Computed properties of HgSnS (P21/m)

The starting structure is a calculated one from the Alexandria database (agm005608751).

Our DFT code relaxed the cell in PBEsol, with our DFT code's soft PAW datasets, plane waves to 420 eV, Gaussian smearing of 0.02 eV.

Computing times, on virtual CPUs of a shared AMD EPYC server
Method | k-points | One run
PBEsol (our DFT code) | 5×7×4 | 37 s on 1 CPU
r2SCAN (VASP) | 5×7×4 | not given
rMS-RPBEl (VASP) | 5×7×4 | not given
HSE06 (VASP) | 3×4×3 | not given
One run is the wall time to compute the 6-atom cell from scratch, at fixed geometry with those k-points, plus any analysis of its bands, orbitals and charges, which differs between methods.

The formation energy's elemental references include the S8 molecule.

The crystal is monoclinic (P21/m). Its primitive cell in POSCAR format:
HgSnS
1.0
6.2966 0.0001 0.0834
0.0001 3.9666 0
-2.8389 -0.0001 6.2138
S Sn Hg
2 2 2
Direct
0.4979 0.75 0.7745
0.5021 0.25 0.2255
0.241 0.75 0.9999
0.759 0.25 0.0001
0.074 0.75 0.3761
0.926 0.25 0.6239

At 0 K, PBEsol finds no imaginary vibration at the zone centre.

Formation energy (eV/atom): PBEsol gives −0.256
Volume per atom (Å³): PBEsol gives 26.02
Bulk modulus (GPa): PBEsol gives 23
Shear modulus (GPa): PBEsol gives 8
Debye temperature from elasticity (K): PBEsol gives 116
Highest TO phonon at Γ (cm⁻¹): PBEsol gives 238

It has no band gap in PBEsol. The hybrid HSEsol in our DFT code has no result, as its electronic state failed the program's own checks. The machine-learned potential SevenNet-l3i5 has no result, as it relaxes the parent to another structure.